Relaxed structures: NbMoS2Se2

In NbMoS2Se2, one Se atom in 8 was replaced by P, As or Sb. All runs used one cell of 24 atoms, in which the atoms and the lattice relaxed.

As substituting for Se in NbMoS2Se2 (P-6m2), 1 in 8, relaxed in PBE+D3(BJ):
{"group": "P3m1", "cell": {"a": 6.504, "c": 12.451}, "sites": [["As", "1a", 0, 0, 0.6512], ["Mo", "1a", 0, 0, 0.9999], ["Mo", "3d", 0.5, 0, 0.9994], ["Nb", "1c", "2/3", "1/3", 0.5033], ["Nb", "3d", 0.1633, 0.3265, 0.4979], ["S", "1c", "2/3", "1/3", 0.1224], ["S", "1c", "2/3", "1/3", 0.8762], ["S", "3d", 0.1662, 0.3325, 0.8765], ["S", "3d", 0.1669, 0.3338, 0.1227], ["Se", "1a", 0, 0, 0.3558], ["Se", "3d", 0.0006, 0.5003, 0.6412], ["Se", "3d", 0.0011, 0.5005, 0.3593]]}

Sb substituting for Se in NbMoS2Se2 (P-6m2), 1 in 8, relaxed in PBE+D3(BJ):
{"group": "P3m1", "cell": {"a": 6.462, "c": 12.754}, "sites": [["Mo", "1a", 0, 0, 0.0041], ["Mo", "3d", 0.5003, 0.0006, 0.0043], ["Nb", "1c", "2/3", "1/3", 0.4959], ["Nb", "3d", 0.1647, 0.3295, 0.4892], ["S", "1c", "2/3", "1/3", 0.1248], ["S", "1c", "2/3", "1/3", 0.8827], ["S", "3d", 0.1667, 0.3334, 0.1249], ["S", "3d", 0.1671, 0.3343, 0.8836], ["Sb", "1a", 0, 0, 0.6691], ["Se", "1a", 0, 0, 0.3506], ["Se", "3d", 0.0006, 0.5003, 0.3546], ["Se", "3d", 0.5011, 0.0023, 0.6344]]}
